Computed properties of La6LuScO2 (Fm-3m)

This crystal was modelled from Y3ScO (Pm-3m) by replacing 50% of the Sc by Lu in an ordered pattern, then replacing Y by La.

Our DFT code relaxed the cell in r2SCAN, with our DFT code's soft PAW datasets, plane waves to 500 eV, Gaussian smearing of 0.1 eV. A copy was also relaxed with the hybrid HSEsol (our DFT code), PBEsol (our DFT code) and the machine-learned potential MACE-MPA-0.

Computing times, on virtual CPUs of a shared AMD EPYC server
Method | k-points | One run
r2SCAN (our DFT code) | 7×7×7 | 82 s on 1 CPU
PBEsol (our DFT code) | 7×7×7 | 41 s on 1 CPU
r2SCAN (our DFT code, second run) | 7×7×7 | 31 s on 1 CPU
rMS-RPBEl (VASP) | 7×7×7 | not given
HSEsol (our DFT code) | 7×7×7 | 1.7 min on 16 CPUs
MACE-MPA-0 | n/a | 1.4 s on 1 CPU
One run is the wall time to compute the 10-atom cell from scratch, at fixed geometry with those k-points, plus any analysis of its bands, orbitals and charges, which differs between methods.

HSEsol tends to make a metal's bands too wide and its moments too large, so a GGA is often nearer to measurement. HSEsol is HSE06's screened hybrid on PBEsol in place of PBE. The density of states is a broadened average over interpolated bands, and can be 20% or more from the value at the Fermi level itself.

Formation energy (eV/atom): r2SCAN gives −1.237, PBEsol gives −1.179
Volume per atom (Å³): r2SCAN gives 27.24, HSEsol gives 26.39, PBEsol gives 25.79, MACE-MPA-0 gives 27.19
Bulk modulus (GPa): PBEsol gives 61, MACE-MPA-0 gives 54
Density of states at E_F (states/eV per atom): r2SCAN gives 0.79, HSEsol gives 0.60, PBEsol gives 0.81
Shear modulus (GPa): PBEsol gives 35, MACE-MPA-0 gives 30
Debye temperature from elasticity (K): PBEsol gives 249, MACE-MPA-0 gives 233
Highest phonon at Γ (cm⁻¹): r2SCAN gives 307, PBEsol gives 338, MACE-MPA-0 gives 270

It has no band gap in r2SCAN, and the states at the Fermi level are mainly La d. It has none in HSEsol either.

At 0 K, r2SCAN finds no imaginary vibration at the zone centre, though MACE-MPA-0 finds it unstable, with imaginary vibration at the zone centre (down to 25i cm⁻¹).

Cubic, Fm-3m (No. 225), with a = 10.290 Å
O 8c (1/4, 1/4, 1/4)
Lu 4a (0, 0, 0)
Sc 4b (0, 0, 1/2)
La 24d (0, 1/4, 1/4)